Ti2NbVO8 (Immm)

This crystal was built from RuNbO4 (Cmmm; itself made from RuO2 by substitution) by replacing 50% of the Nb by V in an ordered pattern, then replacing Ru by Ti.

Structure relaxed by PBEsol in the program VASP. Relaxed separately: the machine-learned potential CHGNet 0.3.0 and r2SCAN (our DFT code).

Computing times, on virtual CPUs of a shared Intel Xeon (Granite Rapids) server
Method | k-points | One run
PBEsol (VASP) | 7×7×7 | not given
r2SCAN (our DFT code) | 7×7×7 | 2.6 min on 2 CPUs
HSE06 (our DFT code) | 4×4×4 | 5.4 min on 2 CPUs
CHGNet 0.3.0 | n/a | under 1 s on 1 CPU
One run is the wall time to compute the 12-atom cell from scratch, at fixed geometry with those k-points, plus any analysis of its bands, orbitals and charges, which differs between methods.

The spins were started parallel, and another order may lie lower.

The crystal is orthorhombic (Immm). Its primitive cell in POSCAR format:
Ti2NbVO8
1.0
-3.294 -3.2634 -2.9496
3.294 -3.2634 2.9496
-3.294 3.2634 2.9496
O V Nb Ti
8 1 1 2
Direct
0.1991 0.2481 0.4473
0.1991 0.7519 0.951
0.8009 0.2481 0.049
0.8009 0.7519 0.5527
0.3049 0.8049 0.5
0.3029 0.3029 0
0.6951 0.1951 0.5
0.6971 0.6971 0
0 0 0
0 0.5 0.5
0.5 0.2544 0.7544
0.5 0.7456 0.2456

Property | Method and value
Band gap (eV) | PBEsol gives 0.00, r2SCAN gives 0.26
Formation energy (eV/atom) | PBEsol gives −2.874, r2SCAN gives −3.063
Spin moment per atom (μB) | PBEsol gives 0.17, r2SCAN gives 0.17
Volume per atom (Å³) | PBEsol gives 10.57, CHGNet 0.3.0 gives 11.14, r2SCAN gives 10.71
Bulk modulus (GPa) | CHGNet 0.3.0 gives 187

It has no band gap in PBEsol, and the states at the Fermi level are mainly V d. Local-orbital PBE in the program CP2K has no result, as it didn't converge within the allowed steps.

At 0 K, CHGNet 0.3.0 finds it unstable, with imaginary vibration at the zone centre (down to 51i cm⁻¹).